Relaxed structures: MgCd2ZnSe4

In MgCd2ZnSe4, one Cd atom in 8 (site 2 of 2) was replaced by Al or Bi. All runs used one cell of 32 atoms, in which the atoms and the lattice relaxed.

MgCd2ZnSe4 (P1), relaxed in PBEsol (VASP):
32
Lattice="-6.9647 -6.2845 -0.0113 -5.7021 2.0946 -7.1892 1.2624 -8.3793 -7.1782" pbc="T T T"
Cd -4.44 -6.284 -14.34
Se -10.624 -10.474 -12.998
Zn -8.215 -10.476 -12.584
Se -7.701 -8.38 -11.328
Cd -5.122 -8.378 -10.816
Cd -5.122 -4.189 -10.816
Se -4.407 -10.473 -9.428
Se -4.407 -6.284 -9.428
Se -4.407 -2.094 -9.428
Mg -8.854 -8.379 -8.983
Mg -1.889 -6.285 -8.972
Mg -8.854 -4.19 -8.983
Se -8.301 -10.474 -7.574
Se -1.337 -8.379 -7.563
Se -8.301 -6.285 -7.574
Se -8.301 -2.095 -7.574
Cd -5.702 -10.474 -7.162
Cd -5.702 -6.284 -7.162
Cd -5.702 -2.095 -7.162
Se -4.922 -8.379 -5.808
Se -4.922 -4.19 -5.808
Se -4.922 0 -5.808
Zn -2.513 -8.381 -5.394
Zn -9.477 -6.286 -5.405
Zn -2.513 -4.191 -5.394
Se -1.999 -6.285 -4.139
Se -8.964 -4.191 -4.15
Se -1.999 -2.096 -4.138
Cd -6.385 -8.378 -3.638
Cd -6.385 -4.189 -3.638
Se -5.669 -6.283 -2.25
Mg -3.151 -2.095 -1.794

Al substituting for Cd (site 2 of 2) in MgCd2ZnSe4 (P1), 1 in 8, relaxed in PBEsol (VASP):
32
Lattice="-6.9467 -6.2864 -0.0078 -5.7081 2.1221 -7.1472 1.2813 -8.4025 -7.1249" pbc="T T T"
Se -10.558 -10.497 -12.885
Zn -8.138 -10.452 -12.469
Se -7.67 -8.362 -11.239
Cd -5.092 -8.376 -10.751
Cd -5.103 -4.182 -10.713
Se -4.456 -10.632 -9.45
Se -4.351 -6.292 -9.34
Se -4.413 -2.058 -9.331
Mg -8.857 -4.135 -8.966
Mg -8.838 -8.371 -8.919
Mg -1.83 -6.295 -8.904
Se -8.31 -6.236 -7.57
Se -8.34 -10.475 -7.502
Se -1.353 -8.428 -7.549
Se -8.303 -2.071 -7.535
Cd -5.735 -10.56 -7.09
Cd 1.242 -8.381 -7.116
Cd -5.722 -6.289 -7.108
Cd -5.715 -2.031 -7.062
Se -4.906 -8.417 -5.821
Se -4.866 0.082 -5.773
Se -5.014 -4.176 -5.638
Zn -2.5 -8.411 -5.357
Zn -9.395 -6.283 -5.363
Zn -2.521 -4.21 -5.289
Se -1.974 -6.317 -4.119
Se -8.728 -4.173 -4.09
Se -1.998 -2.093 -4.111
Cd -6.359 -8.402 -3.642
Al -6.329 -4.184 -3.609
Se -5.709 -6.147 -2.346
Mg -3.176 -2.131 -1.808

Bi substituting for Cd (site 2 of 2) in MgCd2ZnSe4 (P1), 1 in 8, spin-polarized, relaxed in PBEsol (VASP):
32
Lattice="-7.0507 -6.325 -0.0445 -5.8049 2.1064 -7.2118 1.2382 -8.4264 -7.1631" pbc="T T T"
Cd -11.586 -12.65 -14.375
Se -10.842 -10.486 -13.109
Zn -8.434 -10.477 -12.699
Se -7.845 -8.433 -11.388
Cd -5.263 -8.321 -10.868
Cd -5.209 -4.215 -10.857
Se -4.344 -10.307 -9.383
Se -4.563 -6.284 -9.389
Se -4.506 -2.142 -9.416
Mg -9.018 -8.426 -9.047
Mg -2.026 -6.327 -8.983
Mg -8.875 -4.245 -9.041
Se -8.444 -10.537 -7.661
Se -1.33 -8.407 -7.588
Se -8.394 -6.351 -7.62
Se -8.405 -2.122 -7.646
Cd -5.848 -10.484 -7.221
Cd -5.806 -6.272 -7.078
Cd -5.808 -2.215 -7.136
Se -5.046 -0.051 -5.867
Se -4.969 -8.43 -5.841
Se -5.008 -4.221 -5.651
Zn -9.681 -6.381 -5.526
Zn -2.545 -8.43 -5.427
Zn -2.561 -4.222 -5.434
Se -9.44 -4.215 -4.319
Se -1.989 -6.326 -4.193
Se -1.995 -2.108 -4.194
Cd -6.469 -8.529 -3.712
Bi -6.777 -4.196 -3.213
Se -5.605 -6.522 -2.22
Mg -3.05 -2.097 -1.82
